Relaxed structures: Sn2GeSi

In Sn2GeSi, every Ge atom was replaced by C or Pb. Each began in the structure of Sn2GeSi, and the atoms and the lattice relaxed within its symmetry.

Sn2GeSi (R3m), relaxed in r2SCAN+rVV10 (VASP):
{"group": "R3m", "cell": {"a": 4.256, "c": 21.318}, "sites": [["Ge", "3a", 0, 0, 0.6305], ["Si", "3a", 0, 0, 0.9958], ["Sn", "3a", 0, 0, 0.1173], ["Sn", "3a", 0, 0, 0.5065]]}

Sn2PbSi (R3m), relaxed in r2SCAN+rVV10 (VASP):
{"group": "R3m", "cell": {"a": 4.515, "c": 22.098}, "sites": [["Pb", "3a", 0, 0, 0.6302], ["Si", "3a", 0, 0, 0.0018], ["Sn", "3a", 0, 0, 0.1194], ["Sn", "3a", 0, 0, 0.4987]]}
